Relaxed structures: Mo3Sn

In Mo3Sn, a fraction x of the Sn atoms was replaced by Pb. Every composition used one cell of 16 atoms with 4 of these sites, and the atoms and the lattice relaxed.

Mo12Sn3Pb (Fm-3), relaxed in PBEsol (Quantum ESPRESSO):
{"group": "Fm-3", "cell": {"a": 10.15}, "sites": [["Mo", "48h", 0, 0.1259, 0.252], ["Pb", "4a", 0, 0, 0], ["Sn", "4b", 0, 0, 0.5], ["Sn", "8c", 0.25, 0.25, 0.25]]}

Mo6SnPb (Pm-3), relaxed in r2SCAN (VASP):
{"group": "Pm-3", "cell": {"a": 5.128}, "sites": [["Mo", "6f", 0, 0.5, 0.2539], ["Pb", "1a", 0, 0, 0], ["Sn", "1b", 0.5, 0.5, 0.5]]}

Mo6SnPb (Pm-3), relaxed in PBEsol (Quantum ESPRESSO):
{"group": "Pm-3", "cell": {"a": 5.089}, "sites": [["Mo", "6f", 0, 0.5, 0.2536], ["Pb", "1a", 0, 0, 0], ["Sn", "1b", 0.5, 0.5, 0.5]]}

Mo12SnPb3 (Fm-3), relaxed in PBEsol (Quantum ESPRESSO):
{"group": "Fm-3", "cell": {"a": 10.206}, "sites": [["Mo", "48h", 0, 0.1241, 0.248], ["Pb", "4b", 0, 0, 0.5], ["Pb", "8c", 0.25, 0.25, 0.25], ["Sn", "4a", 0, 0, 0]]}
